Trigonal Ga2InAl2N5 from first principles

Ga2InAl2N5 was built from Sc2InAl2N5 (R3m; itself made from ScN by substitution) by replacing Sc by Ga.

The geometry is from PBEsol (420 eV cutoff) under symmetry constraints. Single-point runs followed with the hybrid B3LYP. Values from the machine-learned potential MACE-MPA-0+D3(BJ) follow a separate relaxation.

Computing times, on virtual CPUs of a shared Intel Xeon (Granite Rapids) server
Method | k-points | One run
PBEsol | 9×9×9 | 2 min on 1 CPU
B3LYP | 5×5×5 | 3.5 min on 1 CPU
MACE-MPA-0+D3(BJ) | n/a | under 1 s on 1 CPU
One run is the wall time to compute the 10-atom cell from scratch, at fixed geometry with those k-points, plus any analysis of its bands, orbitals and charges, which differs between methods.

The B3LYP k-mesh misses a band edge, which was reached by a step of 0.68 eV along the PBEsol bands.

The crystal is trigonal, R3m (No. 160, hexagonal axes), with a = 2.995 Å, c = 36.975 Å. Its sites are N 3a (0, 0, 0.7046), 3a (0, 0, 0.1028), 3a (0, 0, 0.5024), 3a (0, 0, 0.8978), 3a (0, 0, 0.2925); Al 3a (0, 0, 0.1998), 3a (0, 0, 0.5959); Ga 3a (0, 0, 0.4031), 3a (0, 0, 0.8023); In 3a (0, 0, 0.9987). Al has 6 N at 2.05 to 2.08 Å; In has 6 N at 2.26 Å; Ga has 6 N at 2.09 to 2.13 Å.

At 0 K, MACE-MPA-0+D3(BJ) finds no imaginary vibration in a supercell of 40 atoms.

Property | Method and value
Band gap (eV) | PBEsol gives 1.45, B3LYP gives 3.06
Formation energy (eV/atom) | PBEsol gives −0.497, MACE-MPA-0+D3(BJ) gives −0.550
Volume per atom (Å³) | PBEsol gives 9.57, MACE-MPA-0+D3(BJ) gives 9.59
Bulk modulus (GPa) | MACE-MPA-0+D3(BJ) gives 225
Harmonic-mean electron mass (m_e) | PBEsol gives 0.302

In PBEsol the gap is indirect; the valence edge is mainly N p; the conduction edge is mainly Ga s and In s.